Triclinic InAl4AsPSb3 from first principles

This crystal was built from InAl4As2Sb3 (Cm; itself made from AlSb by substitution) by replacing 50% of the As by P in an ordered pattern, then rearranging the P and As atoms into a pattern of space group P1.

How was it computed?
HSE06: hybrid DFT (VASP), gave the structure
r2SCAN: meta-GGA DFT (VASP), relaxed for itself

Computing times, on virtual CPUs of a shared Intel Xeon server
Method | k-points | One run
HSE06 (VASP) | 2×2×2 | 10 min on 16 CPUs
r2SCAN (VASP) | 3×3×2 | 9.1 min on 2 CPUs
LAK (VASP) | 3×3×2 | 16 min on 1 CPU
MS1 (VASP) | 3×3×2 | 4.6 min on 4 CPUs
RS-DDH (VASP) | 2×2×1 | 4.4 min on 4 CPUs
One run is the wall time to compute the 20-atom cell from scratch, at fixed geometry with those k-points, plus any analysis of its bands, orbitals and charges, which differs between methods. One run of RS-DDH (VASP) leaves out the run for its permittivity. Semilocal runs correct the energies, forces and stresses of HSE06 (VASP) for a coarse k-mesh, and a single run's time leaves them out.

Spin-orbit coupling is left out of the properties listed below, though the crystal holds Sb. The formation energy's elemental references include orthorhombic P. The HSE06 k-mesh is coarse, which can put its gap about 0.05 eV off.

Where are the atoms?
The crystal is triclinic, P1 (No. 1), with a = 7.308 Å, b = 8.477 Å, c = 9.497 Å, α = 102.9°, β = 97.2°, γ = 106.9°. Its sites are Al (0.981, 0.001, 0.028), (0.997, 0.508, 0.031), (0.573, 0.693, 0.178), (0.578, 0.183, 0.174), (0.411, 0.305, 0.814), (0.416, 0.811, 0.822), (0.214, 0.892, 0.379), (0.217, 0.405, 0.378); P (0.642, 0.923, 0.053), (0.259, 0.628, 0.247); As (0.645, 0.426, 0.053), (0.255, 0.125, 0.248); In (0.815, 0.105, 0.601), (0.809, 0.601, 0.601); Sb (0.058, 0.234, 0.879), (0.059, 0.735, 0.877), (0.852, 0.817, 0.420), (0.854, 0.318, 0.417), (0.436, 0.019, 0.650), (0.431, 0.523, 0.652).

What is known of its stability?
At 0 K, the machine-learned potential PET-OMAD-S+D3(BJ) finds no imaginary vibration in a supercell of 80 atoms.

What does the calculation predict?
Method | Band gap (eV) | Formation energy (eV/atom) | Volume per atom (Å³)
HSE06 | 1.40 | −0.371 | 26.87
r2SCAN | 1.08 | −0.363 | 26.98

In HSE06 the gap is indirect; the valence edge is mainly Sb p. The machine-learned potential PET-OMAD-S+D3(BJ) disagrees on the formation energy, giving −0.142 eV/atom. PBEsol in the program VASP disagrees on the formation energy, giving −0.208 eV/atom.